Crystal record: RhCu2Al4 (I4/mmm)

The starting structure is a calculated one from the Alexandria database (agm006059495).

How was it computed?
r2SCAN: meta-GGA DFT (our DFT code), gave the structure
PBEsol: plane-wave DFT (our DFT code), relaxed for itself

Computing times, on virtual CPUs of a shared Intel Xeon server
Method | k-points | One run
r2SCAN (our DFT code) | 8×8×8 | 51 s on 1 CPU
PBEsol (our DFT code) | 8×8×8 | 35 s on 1 CPU
MS1 (VASP) | 8×8×8 | not given
rSCAN (GPAW) | 8×8×8 | not given
HSE06 (our DFT code) | 7×7×7 | 47 s on 4 CPUs
PBEsol+DMFT (w2dynamics) | 10×10×10 | not given
One run is the wall time to compute the 7-atom cell from scratch, at fixed geometry with those k-points, plus any analysis of its bands, orbitals and charges, which differs between methods. DMFT's k-points and times are for primitive cells, which can have fewer atoms, and one run covers its bands and all the iterations of its loop.

The resistivity is only the part that phonons cause in a perfect, ordered crystal, by the Boltzmann equation with harmonic phonons and no thermal expansion. In tests, half of 74 compounds measured 1.1 to 2 times r2SCAN's value, or 1.2 to 2.1 times PBEsol's, in part from their defects. A quarter measured more, carbides often several times as much, and a few about a third less than was computed. The mean over directions is the inverse of the mean conductivity, and is near a polycrystal's value.

What does the calculation predict?
Property | r2SCAN | PBEsol
Formation energy (eV/atom) | −0.437 | −0.401
Volume per atom (Å³) | 14.45 | 14.38
Resistivity from phonons at 300 K (mean over directions), in μΩ cm | 12.2 | 12.9
Bulk modulus (GPa) | n/a | 137

It has no band gap in r2SCAN, and the states at the Fermi level are mainly Al p and Rh d. It has none in HSE06 either. Dynamical mean-field theory (PBEsol+DMFT in w2dynamics; U = 4.5 eV and J = 0.67 eV on Rh d) describes the paramagnet at 600 K. Such results depend on U and J. The paramagnet is a Fermi liquid. It has a mass enhancement of 1.0 and no large unscreened d moment.

What is known of its stability?
At 0 K, r2SCAN finds no imaginary vibration in a supercell of 56 atoms.

Where are the atoms?
data_RhCu2Al4
_symmetry_space_group_name_H-M 'I4/mmm'
_symmetry_Int_Tables_number 139
_cell_length_a 5.812
_cell_length_b 5.812
_cell_length_c 5.988
_cell_angle_alpha 90
_cell_angle_beta 90
_cell_angle_gamma 90
loop_
_atom_site_label
_atom_site_fract_x
_atom_site_fract_y
_atom_site_fract_z
Al1 0.25 0.25 0.25
Cu1 0 0.5 0
Rh1 0 0 0